Computed properties of Ba2RuCoO6 (Fm-3m)

Ba2RuCoO6 was built from Sr2RuCoO6 (C2/m) by replacing Sr by Ba.

Method
VASP relaxed the cell in PBEsol, with PBE PAW potentials (O, Co, Ru_pv, Ba_sv_GW), a 520 eV cutoff, Gaussian smearing of 0.1 eV. That geometry also served for r2SCAN (VASP). A copy was also relaxed with the machine-learned potential SevenNet-0.

Computing times, on virtual CPUs of a shared Intel Xeon server
Method | k-points | One run
PBEsol (VASP) | 7×7×7 | 3 min on 12 CPUs
r2SCAN (VASP) | 7×7×7 | 22 min on 8 CPUs
MVS (VASP) | 7×7×7 | 42 min on 8 CPUs
SevenNet-0 | n/a | under 1 s on 1 CPU
One run is the wall time to compute the 10-atom cell from scratch, at fixed geometry with those k-points, plus any analysis of its bands, orbitals and charges, which differs between methods.

PBEsol often misses the gap of magnetic compounds like this one. Optical values are for the mean permittivity over polarisations, from direct transitions, broadened by 0.1 eV or more, and lack excitons, local fields and phonons. They have a k-mesh of their own (10×10×10), which can leave them a few per cent off. Free electrons have Gaussian fillings of 0.2 eV here, and an assumed damping of 0.1 eV. In tests on known metals, the reflectance of orange or red light was typically 5 points off, but up to 30 in coloured ones such as copper and gold. Where d or f shells are partly filled, semilocal DFT can put their empty levels several eV too low, or make an insulator a metal, and the spectrum is then far off. Bulk Ba2RuCoO6 was computed with parallel spins. At its relaxed geometry under PBEsol, one antiparallel start ends about 80 meV per magnetic atom higher, and no other order was tried.

Structure
The crystal is cubic (Fm-3m). Its primitive cell in extended XYZ format, in Å:
10
Lattice="4.8525 -2.8016 0.0247 4.8525 2.8016 0.0247 -3.2584 0 4.5584" pbc="T T T"
O 1.638 0 1.171
O 4.809 0 3.437
O 4.025 -1.378 1.183
O 2.422 1.378 3.425
O 2.422 -1.378 3.425
O 4.025 1.378 1.183
Co 0 0 0
Ba -0.018 0 3.431
Ba 6.464 0 1.177
Ru 3.223 0 2.304

Stability
At 0 K, SevenNet-0 finds no imaginary vibration in a supercell of 80 atoms.

Properties
Formation energy (eV/atom): PBEsol gives −1.877
Spin moment per atom (μB): PBEsol gives 0.53, r2SCAN gives 0.67
Volume per atom (Å³): PBEsol gives 12.44, SevenNet-0 gives 13.48
Reflectance at 589 nm (%): PBEsol gives 30.8

It has no band gap in PBEsol, and the states at the Fermi level are mainly Co d, O p and Ru d. In GPAW, PBEsol gives a reflectance at 589 nm of 27.2%. The hybrid HSE06 in the program VASP has no result, as it failed a test of convergence. PBEsol+DMFT in the program w2dynamics has no result, as it moved more charge than its fixed density allows.